Relaxed structures: Ge3Si3C2

One point defect at a time was put into Ge3Si3C2: C vacancy (next to 1 Ge and 3 Si); Si-on-C antisite (next to 3 Ge and 1 Si); Ge vacancy (next to 1 C). The perfect cell has 32 atoms. Its lattice was held, and the atoms relaxed.

Ge3Si3C2 (P3m1), relaxed in PBEsol (Quantum ESPRESSO):
{"group": "P3m1", "cell": {"a": 3.492, "c": 11.915}, "sites": [["C", "1b", "1/3", "2/3", 0.7589], ["C", "1c", "2/3", "1/3", 0.5546], ["Ge", "1b", "1/3", "2/3", 0.5034], ["Ge", "1b", "1/3", "2/3", 0.9266], ["Ge", "1c", "2/3", "1/3", 0.0222], ["Si", "1b", "1/3", "2/3", 0.3008], ["Si", "1c", "2/3", "1/3", 0.2198], ["Si", "1c", "2/3", "1/3", 0.7136]]}

A neutral C vacancy (next to 1 Ge and 3 Si) in Ge3Si3C2 (P3m1), 32-atom cell, relaxed in PBEsol (Quantum ESPRESSO):
{"group": "P3m1", "cell": {"a": 6.983, "c": 11.915}, "sites": [["C", "1c", "2/3", "1/3", 0.4387], ["C", "3d", 0.0073, 0.5037, 0.2338], ["C", "3d", 0.1694, 0.3388, 0.4395], ["Ge", "1a", 0, 0, 0.1963], ["Ge", "1a", 0, 0, 0.4859], ["Ge", "1c", "2/3", "1/3", 0.9781], ["Ge", "3d", 0.0219, 0.511, 0.0657], ["Ge", "3d", 0.1259, 0.2519, 0.9814], ["Ge", "3d", 0.5003, 0.0007, 0.4934], ["Si", "1a", 0, 0, 0.6885], ["Si", "1c", "2/3", "1/3", 0.2793], ["Si", "1c", "2/3", "1/3", 0.7799], ["Si", "3d", 0.0026, 0.5013, 0.6957], ["Si", "3d", 0.1651, 0.3302, 0.781], ["Si", "3d", 0.1789, 0.3579, 0.28]]}

A neutral Si-on-C antisite (next to 3 Ge and 1 Si) in Ge3Si3C2 (P3m1), 32-atom cell, relaxed in PBEsol (Quantum ESPRESSO):
{"group": "P3m1", "cell": {"a": 6.983, "c": 11.915}, "sites": [["C", "1c", "2/3", "1/3", 0.2467], ["C", "3d", 0.1644, 0.3288, 0.2348], ["C", "3d", 0.3251, 0.1625, 0.4448], ["Ge", "1b", "1/3", "2/3", 0.9705], ["Ge", "1c", "2/3", "1/3", 0.0802], ["Ge", "1c", "2/3", "1/3", 0.4918], ["Ge", "3d", 0.1492, 0.2985, 0.5051], ["Ge", "3d", 0.1666, 0.3332, 0.0682], ["Ge", "3d", 0.3403, 0.1701, 0.9792], ["Si", "1b", "1/3", "2/3", 0.2687], ["Si", "1b", "1/3", "2/3", 0.4571], ["Si", "1b", "1/3", "2/3", 0.7699], ["Si", "1c", "2/3", "1/3", 0.6937], ["Si", "3d", 0.1599, 0.3199, 0.7046], ["Si", "3d", 0.3271, 0.1636, 0.2856], ["Si", "3d", 0.3435, 0.1717, 0.7848]]}

A neutral Ge vacancy (next to 1 C) in Ge3Si3C2 (P3m1), 32-atom cell, relaxed in PBEsol (Quantum ESPRESSO):
{"group": "P3m1", "cell": {"a": 6.983, "c": 11.915}, "sites": [["C", "1a", 0, 0, 0.2543], ["C", "1c", "2/3", "1/3", 0.4433], ["C", "3d", 0.1688, 0.3377, 0.4433], ["C", "3d", 0.5014, 0.0029, 0.2377], ["Ge", "1a", 0, 0, 0.4861], ["Ge", "1c", "2/3", "1/3", 0.975], ["Ge", "3d", 0.0025, 0.5013, 0.4955], ["Ge", "3d", 0.0141, 0.507, 0.0711], ["Ge", "3d", 0.1273, 0.2546, 0.9877], ["Si", "1a", 0, 0, 0.6906], ["Si", "1c", "2/3", "1/3", 0.2825], ["Si", "1c", "2/3", "1/3", 0.7777], ["Si", "3d", 0.0077, 0.5038, 0.6995], ["Si", "3d", 0.1607, 0.3215, 0.2832], ["Si", "3d", 0.1631, 0.3263, 0.7875]]}
